BaZnCd (C2/m)

This crystal was derived from BaZnIn (C2/m) by replacing In by Cd.

Structure relaxed by PBEsol in a DFT program. Relaxed separately: the hybrid HSE06.

Computing times, on virtual CPUs of a shared AMD EPYC server
Method | k-points | One run
PBEsol | 9×9×7 | 2 min on 1 CPU
r2SCAN+SOC | 9×9×7 | 2.1 min on 4 CPUs
HSE06 | 7×7×6 | 67 s on 8 CPUs
HISS | 7×7×6 | 73 s on 8 CPUs
One run is the wall time to compute the 6-atom cell from scratch, at fixed geometry with those k-points, plus any analysis of its bands, orbitals and charges, which differs between methods.

The plasma energy is the unscreened one, from the bands' slopes on the Fermi surface, which was sampled on a fine grid of its own, and not on the k-mesh. It is not the plasmon's energy, which is shifted by transitions between bands. Among metals that have been measured, Drude fits to optical data mostly come within 10% of such values for simple and noble metals. They are up to about 40% lower for transition metals and their compounds, and lower still for strongly correlated ones. The mean over directions is a root mean square. The resistivity is only the part that phonons cause in a perfect, ordered crystal, by the Boltzmann equation with harmonic phonons and no thermal expansion. In tests, half of 74 compounds measured 1.1 to 2 times r2SCAN's value, or 1.2 to 2.1 times PBEsol's, in part from their defects. A quarter measured more, carbides often several times as much, and a few about a third less than was computed. The mean over directions is the inverse of the mean conductivity, and is near a polycrystal's value. HSE06 tends to make a metal's bands too wide and its moments too large, so a GGA is often nearer to measurement.

data_BaZnCd
_symmetry_space_group_name_H-M 'C2/m'
_symmetry_Int_Tables_number 12
_cell_length_a 11.204
_cell_length_b 5.008
_cell_length_c 8.074
_cell_angle_alpha 90
_cell_angle_beta 133.85
_cell_angle_gamma 90
loop_
_atom_site_label
_atom_site_fract_x
_atom_site_fract_y
_atom_site_fract_z
Zn1 0.067 0 0.7112
Cd1 0.4182 0 0.095
Ba1 0.2399 0 0.3032

At 0 K, PBEsol finds no imaginary vibration in a supercell of 48 atoms.

Property | PBEsol | HSE06
Formation energy (eV/atom) | −0.250 | −0.256
Volume per atom (Å³) | 27.22 | 29.72
Resistivity from phonons at 300 K (mean over directions), in μΩ cm | 57.7 | n/a
Drude plasma energy (mean over directions), in eV | 3.00 | n/a

It has no band gap in PBEsol, and the states at the Fermi level are mainly Ba d, Zn p and Cd p. It has none in HSE06 or HISS either.